Relaxed structures: LiO

In LiO, a fraction x of the Li atoms was replaced by Na. Every composition used one cell of 16 atoms with 8 of these sites, and the atoms and the lattice relaxed.

LiO (P63/mmc), relaxed in PBEsol (VASP):
{"group": "P6_3/mmc", "cell": {"a": 3.125, "c": 7.559}, "sites": [["Li", "2a", 0, 0, 0], ["Li", "2d", "1/3", "2/3", 0.75], ["O", "4f", "1/3", "2/3", 0.1487]]}

NaLiO2 (Cmcm), relaxed in PBEsol (VASP):
{"group": "Cmcm", "cell": {"a": 3.135, "b": 7.362, "c": 7.697}, "sites": [["Li", "4a", 0, 0, 0], ["Na", "4c", 0, 0.2693, 0.75], ["O", "8f", 0, 0.435, 0.1505]]}

NaO (P63/mmc), relaxed in PBEsol (VASP):
{"group": "P6_3/mmc", "cell": {"a": 3.705, "c": 8.342}, "sites": [["Na", "2a", 0, 0, 0], ["Na", "2c", "1/3", "2/3", 0.25], ["O", "4f", "1/3", "2/3", 0.6573]]}
